Computed properties of NdNiO3 (Pm-3m)

NdNiO3 was built from NdCoO3 (Pm-3m) by replacing Co by Ni.

VASP relaxed the cell in PBEsol, with PBE PAW potentials (O, Ni, Nd), a 520 eV cutoff, Gaussian smearing of 0.1 eV. That geometry also served for r2SCAN+rVV10 (VASP). A copy was also relaxed with the machine-learned potential SevenNet-0.

Computing times, on virtual CPUs of a shared server
Method | k-points | One run
PBEsol (VASP) | 11×11×11 | 2.2 min on 2 CPUs
r2SCAN+rVV10 (VASP) | 11×11×11 | 13 min on 1 CPU
SevenNet-0 | n/a | under 1 s on 1 CPU
One run is the wall time to compute the 5-atom cell from scratch, at fixed geometry with those k-points, plus any analysis of its bands, orbitals and charges, which differs between methods.

A machine-learned potential finds that this structure, once disturbed, distorts and gains at least 82 meV per atom. The density of states is a broadened average over interpolated bands, and can be 20% or more from the value at the Fermi level itself. PBEsol often misses the gap of magnetic compounds like this one. PBEsol: Without U the 4f levels lie too near the Fermi level. r2SCAN+rVV10: Without U the 4f levels lie too near the Fermi level. Bulk NdNiO3 was computed with parallel spins. At its relaxed geometry under PBEsol, one antiparallel start ends about 25 meV per magnetic atom higher, and no other order was tried.

The crystal is cubic (Pm-3m). Its primitive cell in fractional coordinates:
a, b, c = 3.732, 3.732, 3.732 Å; α, β, γ = 90°, 90°, 90°
O 0 0.5 0.5
O 0.5 0 0.5
O 0.5 0.5 0
Ni 0.5 0.5 0.5
Nd 0 0 0

At 0 K, SevenNet-0 finds it unstable, with imaginary vibration at the zone centre (down to 72i cm⁻¹).

Property | Method and value
Formation energy (eV/atom) | PBEsol gives −2.157
Spin moment per atom (μB) | PBEsol gives 0.54, r2SCAN+rVV10 gives 0.80
Volume per atom (Å³) | PBEsol gives 10.39, SevenNet-0 gives 11.13
Bulk modulus (GPa) | SevenNet-0 gives 173
Density of states at E_F (states/eV per atom) | PBEsol gives 1.72, r2SCAN+rVV10 gives 1.40

It has no band gap in PBEsol, and the states at the Fermi level are mainly Nd f.